Relaxed structures: ScInN2

Films of ScInN2 with (11-20) faces were cut to different thicknesses. Each has the bulk's composition, and bare surfaces. Indices refer to the conventional cell of the ordered crystal (R-3m). On the cubic axes of the simpler crystal in which Sc and In aren't told apart, (11-20) is of the type {110}. The in-plane lattice was held at the bulk's, and all atoms relaxed.

The (11-20) surface of ScInN2 (R-3m), 4.9 Å film, relaxed in PBEsol (Quantum ESPRESSO):
12
Lattice="5.5084 -0.0004 0 -1.9127 5.2873 0 0 0 16.2519" pbc="T T F"
In 2.754 0 6.489
N 0.895 1.295 6.569
Sc -0.956 2.644 6.617
N 2.701 3.992 6.569
Sc 0 0 8.126
N 3.813 1.412 8.126
In 1.798 2.643 8.126
N -0.217 3.875 8.126
Sc -0.956 2.644 9.635
N 0.895 1.295 9.683
N 2.701 3.992 9.683
In 2.754 0 9.763

The (11-20) surface of ScInN2 (R-3m), 6.5 Å film, relaxed in PBEsol (Quantum ESPRESSO):
16
Lattice="5.5084 -0.0004 0 -1.9127 5.2873 0 0 0 17.8779" pbc="T T F"
In 2.754 0 6.574
N 0.855 1.297 6.57
N 2.741 3.99 6.57
Sc -0.956 2.644 6.667
Sc 0 0 7.995
In 1.798 2.643 7.998
N 3.738 1.359 8.055
N -0.142 3.928 8.055
N 0.814 1.285 9.823
N 2.782 4.002 9.823
In 2.754 0 9.88
Sc -0.956 2.644 9.883
Sc 0 0 11.211
N 3.697 1.347 11.308
In 1.798 2.643 11.304
N -0.102 3.94 11.308

The (11-20) surface of ScInN2 (R-3m), 8.1 Å film, relaxed in PBEsol (Quantum ESPRESSO):
20
Lattice="5.5084 -0.0004 0 -1.9127 5.2873 0 0 0 19.5038" pbc="T T F"
In 2.754 0 6.533
N 0.878 1.289 6.569
Sc -0.956 2.644 6.649
N 2.717 3.998 6.569
Sc 0 0 8.05
N 3.774 1.378 8.086
In 1.798 2.643 8.052
N -0.178 3.909 8.086
In 2.754 0 9.752
N 0.891 1.308 9.752
Sc -0.956 2.644 9.752
N 2.705 3.979 9.752
N 3.774 1.378 11.418
N -0.178 3.909 11.418
Sc 0 0 11.454
In 1.798 2.643 11.451
N 0.878 1.289 12.935
Sc -0.956 2.644 12.855
N 2.717 3.998 12.935
In 2.754 0 12.971

The (11-20) surface of ScInN2 (R-3m), 9.8 Å film, relaxed in PBEsol (Quantum ESPRESSO):
24
Lattice="5.5084 -0.0004 0 -1.9127 5.2873 0 0 0 21.1298" pbc="T T F"
In 2.754 0 6.549
N 0.868 1.294 6.574
N 2.728 3.993 6.574
Sc -0.956 2.644 6.664
Sc 0 0 8.02
In 1.798 2.643 8.032
N 3.754 1.364 8.069
N -0.158 3.923 8.069
In 2.754 0 9.782
N 0.849 1.305 9.788
Sc -0.956 2.644 9.827
N 2.747 3.982 9.788
Sc 0 0 11.303
N 3.703 1.339 11.342
In 1.798 2.643 11.348
N -0.108 3.948 11.342
In 2.754 0 13.098
N 0.798 1.279 13.06
Sc -0.956 2.644 13.109
N 2.797 4.008 13.06
Sc 0 0 14.466
N 3.684 1.349 14.556
In 1.798 2.643 14.58
N -0.088 3.938 14.556
